Crystal record: Na3V5O14 (P31m)

The starting structure is that of Tl3V5O14 (P31m), with Tl replaced by Na.

Method
VASP relaxed the atoms and the lattice in PBE+U, with PBE PAW potentials (O, Na_pv, V_pv), a 520 eV cutoff, Gaussian smearing of 0.05 eV, U = 3.25 eV on V d and 3×3×5 k-points along the computed cell's own vectors. r2SCAN was run once at that geometry, with no U, from the same starting spins. The spins are collinear and spin–orbit coupling is left out, so no moment has an orbital part. An atom's moment is the part within a sphere round it, so the atoms' moments needn't add up to the cell's.

Computing times, on virtual CPUs of a shared Intel Xeon server
Method | k-points | Work | Runs | Total CPU time
PBE+U (VASP) | 3×3×5 | 1 cell of 22 atoms, relaxed | 4 | 81 min
r2SCAN (VASP) | 3×3×5 | 1 cell of 22 atoms, fixed geometry | 1 | 38 min
A total includes any relaxation, mostly from another method's geometry, and further runs for band edges, spin states, other properties or references, whose cells and meshes can differ.

A machine-learned potential finds that the relaxed structure, once disturbed, distorts and gains about 27 meV per atom or more. The PBE+U formation energy is against the pure elements, each relaxed by the same method but with no U on V. It includes the fitted corrections of Wang et al. (2021) that the Materials Project uses: −0.687 eV for each O and −1.700 eV for each V. In a test on known compounds, such values lay typically 0.05 eV per atom from measured enthalpies, and over 0.18 in one case of ten. It doesn't show whether the crystal is stable against other compounds.

Structure
The crystal is trigonal (P31m). Its 22-atom cell in extended XYZ format, in Å:
22
Lattice="8.7673 0 0 -4.3836 7.5927 0 0 0 4.9981" pbc="T T T"
O 0 5.062 4.807
O 4.384 2.531 4.807
O 3.363 5.824 4.92
O -1.021 1.768 4.92
O 2.042 0 4.92
O 0.758 1.313 2.001
O -3.626 6.28 2.001
O 7.251 0 2.001
O 1.62 5.336 2.121
O -0.573 3.522 2.121
O -1.047 6.328 2.121
O 6.004 2.257 2.121
O 3.336 1.265 2.121
O 3.811 4.071 2.121
Na 1.793 3.105 3.43
Na -2.591 4.487 3.43
Na 5.181 0 3.43
V 4.384 2.531 1.469
V 0 5.062 1.469
V 1.973 0 1.548
V 3.397 5.884 1.548
V -0.987 1.709 1.548

Spin moments in μB, in the same order of atoms:
PBE+U: 0.00 0.00 0.00 0.00 0.00 0.00 0.00 0.00 0.00 0.00 0.00 0.00 0.00 0.00 0.00 0.00 0.00 0.00 0.00 0.00 0.00 0.00
r2SCAN: 0.00 0.00 0.00 0.00 0.00 0.00 0.00 0.00 0.00 0.00 0.00 0.00 0.00 0.00 0.00 0.00 0.00 0.00 0.00 0.00 0.00 0.00

Results
Net spin moment of the 22-atom cell: PBE+U gives 0.00 μB, r2SCAN gives 0.00 μB
Formation energy: PBE+U gives −2.325 eV/atom
Volume: PBE+U gives 15.12 Å³ per atom

In PBE+U the state given has no atom with a moment of 0.1 μB or more, and a gap at the computed k-points. Its spins started with sizes of 3 μB on V. The crystal was first relaxed from a start with parallel spins, and two other patterns of signs were then tried at that geometry. Both ended with much the same moments as the first. An order that wasn't tried may lie lower. The relaxation kept the symmetry of the atoms and their starting spins. Any distortions of under 0.02 Å were then averaged out.